Relaxed structures: InAlP2

Hydrostatic pressure was applied to InAlP2. The atoms and the lattice relaxed at each pressure.

InAlP2 (P3m1), relaxed in mBEEF (VASP):
{"group": "P3m1", "cell": {"a": 4.008, "c": 6.599}, "sites": [["Al", "1a", 0, 0, 0.9999], ["In", "1b", "1/3", "2/3", 0.502], ["P", "1a", 0, 0, 0.3577], ["P", "1b", "1/3", "2/3", 0.8904]]}

InAlP2 (P3m1), at 1 GPa, relaxed in r2SCAN (VASP):
{"group": "P3m1", "cell": {"a": 3.99, "c": 6.585}, "sites": [["Al", "1a", 0, 0, 0.9993], ["In", "1b", "1/3", "2/3", 0.5033], ["P", "1a", 0, 0, 0.3571], ["P", "1b", "1/3", "2/3", 0.8903]]}

InAlP2 (P3m1), at 1 GPa, relaxed in PBEsol (VASP):
{"group": "P3m1", "cell": {"a": 3.982, "c": 6.56}, "sites": [["Al", "1a", 0, 0, 0.9987], ["In", "1b", "1/3", "2/3", 0.5035], ["P", "1a", 0, 0, 0.3578], ["P", "1b", "1/3", "2/3", 0.89]]}

InAlP2 (P3m1), at 1 GPa, relaxed in mBEEF (VASP):
{"group": "P3m1", "cell": {"a": 3.99, "c": 6.572}, "sites": [["Al", "1a", 0, 0, 0.9996], ["In", "1b", "1/3", "2/3", 0.5025], ["P", "1a", 0, 0, 0.3574], ["P", "1b", "1/3", "2/3", 0.8904]]}

InAlP2 (P3m1), at 1 GPa, relaxed in HSE06 (VASP):
{"group": "P3m1", "cell": {"a": 3.989, "c": 6.572}, "sites": [["Al", "1a", 0, 0, 0.9993], ["In", "1b", "1/3", "2/3", 0.503], ["P", "1a", 0, 0, 0.3577], ["P", "1b", "1/3", "2/3", 0.89]]}

InAlP2 (P3m1), at 2 GPa, relaxed in r2SCAN (VASP):
{"group": "P3m1", "cell": {"a": 3.974, "c": 6.561}, "sites": [["Al", "1a", 0, 0, 0.9991], ["In", "1b", "1/3", "2/3", 0.5037], ["P", "1a", 0, 0, 0.3568], ["P", "1b", "1/3", "2/3", 0.8904]]}

InAlP2 (P3m1), at 2 GPa, relaxed in PBEsol (VASP):
{"group": "P3m1", "cell": {"a": 3.965, "c": 6.535}, "sites": [["Al", "1a", 0, 0, 0.9985], ["In", "1b", "1/3", "2/3", 0.5038], ["P", "1a", 0, 0, 0.3576], ["P", "1b", "1/3", "2/3", 0.8901]]}

InAlP2 (P3m1), at 2 GPa, relaxed in mBEEF (VASP):
{"group": "P3m1", "cell": {"a": 3.973, "c": 6.549}, "sites": [["Al", "1a", 0, 0, 0.9994], ["In", "1b", "1/3", "2/3", 0.503], ["P", "1a", 0, 0, 0.3571], ["P", "1b", "1/3", "2/3", 0.8905]]}

InAlP2 (P3m1), at 2 GPa, relaxed in HSE06 (VASP):
{"group": "P3m1", "cell": {"a": 3.973, "c": 6.548}, "sites": [["Al", "1a", 0, 0, 0.9991], ["In", "1b", "1/3", "2/3", 0.5033], ["P", "1a", 0, 0, 0.3575], ["P", "1b", "1/3", "2/3", 0.8901]]}

InAlP2 (P3m1), at 4 GPa, relaxed in r2SCAN (VASP):
{"group": "P3m1", "cell": {"a": 3.944, "c": 6.516}, "sites": [["Al", "1a", 0, 0, 0.9988], ["In", "1b", "1/3", "2/3", 0.5042], ["P", "1a", 0, 0, 0.3565], ["P", "1b", "1/3", "2/3", 0.8905]]}

InAlP2 (P3m1), at 4 GPa, relaxed in PBEsol (VASP):
{"group": "P3m1", "cell": {"a": 3.934, "c": 6.49}, "sites": [["Al", "1a", 0, 0, 0.9981], ["In", "1b", "1/3", "2/3", 0.5044], ["P", "1a", 0, 0, 0.3572], ["P", "1b", "1/3", "2/3", 0.8903]]}

InAlP2 (P3m1), at 4 GPa, relaxed in mBEEF (VASP):
{"group": "P3m1", "cell": {"a": 3.943, "c": 6.505}, "sites": [["Al", "1a", 0, 0, 0.9989], ["In", "1b", "1/3", "2/3", 0.5039], ["P", "1a", 0, 0, 0.3567], ["P", "1b", "1/3", "2/3", 0.8906]]}

InAlP2 (P3m1), at 4 GPa, relaxed in HSE06 (VASP):
{"group": "P3m1", "cell": {"a": 3.943, "c": 6.504}, "sites": [["Al", "1a", 0, 0, 0.9987], ["In", "1b", "1/3", "2/3", 0.5039], ["P", "1a", 0, 0, 0.3571], ["P", "1b", "1/3", "2/3", 0.8903]]}
